Relaxed structures: Rh3Sn

Biaxial strain was applied to Rh3Sn in the (100) plane. Positive strain is tensile. The atoms and the rest of the lattice relaxed, so that the only stress is the imposed one.

Rh3Sn (I4/mmm), relaxed in HSE06:
{"group": "I4/mmm", "cell": {"a": 3.992, "c": 7.488}, "sites": [["Rh", "2a", 0, 0, 0], ["Rh", "4d", 0, 0.5, 0.25], ["Sn", "2b", 0, 0, 0.5]]}

Rh3Sn (I4/mmm), relaxed in HISS:
{"group": "I4/mmm", "cell": {"a": 3.989, "c": 7.422}, "sites": [["Rh", "2a", 0, 0, 0], ["Rh", "4d", 0, 0.5, 0.25], ["Sn", "2b", 0, 0, 0.5]]}

Rh3Sn (I4/mmm), -1% biaxial strain in the (100) plane, relaxed in r2SCAN:
{"group": "Immm", "cell": {"a": 3.949, "b": 4.034, "c": 7.517}, "sites": [["Rh", "2a", 0, 0, 0], ["Rh", "4j", 0, 0.5, 0.2494], ["Sn", "2c", 0, 0, 0.5]]}

Rh3Sn (I4/mmm), -1% biaxial strain in the (100) plane, relaxed in PBEsol:
{"group": "Immm", "cell": {"a": 3.924, "b": 4.009, "c": 7.499}, "sites": [["Rh", "2a", 0, 0, 0], ["Rh", "4j", 0, 0.5, 0.2495], ["Sn", "2c", 0, 0, 0.5]]}

Rh3Sn (I4/mmm), -2% biaxial strain in the (100) plane, relaxed in r2SCAN:
{"group": "Immm", "cell": {"a": 3.909, "b": 4.08, "c": 7.441}, "sites": [["Rh", "2a", 0, 0, 0], ["Rh", "4j", 0, 0.5, 0.2488], ["Sn", "2c", 0, 0, 0.5]]}

Rh3Sn (I4/mmm), -2% biaxial strain in the (100) plane, relaxed in PBEsol:
{"group": "Immm", "cell": {"a": 3.885, "b": 4.054, "c": 7.423}, "sites": [["Rh", "2a", 0, 0, 0], ["Rh", "4j", 0, 0.5, 0.2491], ["Sn", "2c", 0, 0, 0.5]]}

Rh3Sn (I4/mmm), -3% biaxial strain in the (100) plane, relaxed in r2SCAN:
{"group": "Immm", "cell": {"a": 3.869, "b": 4.126, "c": 7.365}, "sites": [["Rh", "2a", 0, 0, 0], ["Rh", "4j", 0, 0.5, 0.2483], ["Sn", "2c", 0, 0, 0.5]]}

Rh3Sn (I4/mmm), -3% biaxial strain in the (100) plane, relaxed in PBEsol:
{"group": "Immm", "cell": {"a": 3.845, "b": 4.099, "c": 7.347}, "sites": [["Rh", "2a", 0, 0, 0], ["Rh", "4j", 0, 0.5, 0.2487], ["Sn", "2c", 0, 0, 0.5]]}

Rh3Sn (I4/mmm), -3% biaxial strain in the (100) plane, relaxed in HSE06:
{"group": "Immm", "cell": {"a": 3.872, "b": 4.118, "c": 7.263}, "sites": [["Rh", "2a", 0, 0, 0], ["Rh", "4j", 0, 0.5, 0.248], ["Sn", "2c", 0, 0, 0.5]]}

Rh3Sn (I4/mmm), -3% biaxial strain in the (100) plane, relaxed in HISS:
{"group": "Immm", "cell": {"a": 3.869, "b": 4.112, "c": 7.2}, "sites": [["Rh", "2a", 0, 0, 0], ["Rh", "4j", 0, 0.5, 0.2483], ["Sn", "2c", 0, 0, 0.5]]}

Rh3Sn (I4/mmm), -3% biaxial strain in the (100) plane, other dimensions held, relaxed in r2SCAN:
{"group": "Immm", "cell": {"a": 3.869, "b": 3.989, "c": 7.365}, "sites": [["Rh", "2a", 0, 0, 0], ["Rh", "4j", 0, 0.5, 0.2493], ["Sn", "2c", 0, 0, 0.5]]}

Rh3Sn (I4/mmm), -3% biaxial strain in the (100) plane, other dimensions held, relaxed in PBEsol:
{"group": "Immm", "cell": {"a": 3.845, "b": 3.964, "c": 7.347}, "sites": [["Rh", "2a", 0, 0, 0], ["Rh", "4j", 0, 0.5, 0.2494], ["Sn", "2c", 0, 0, 0.5]]}
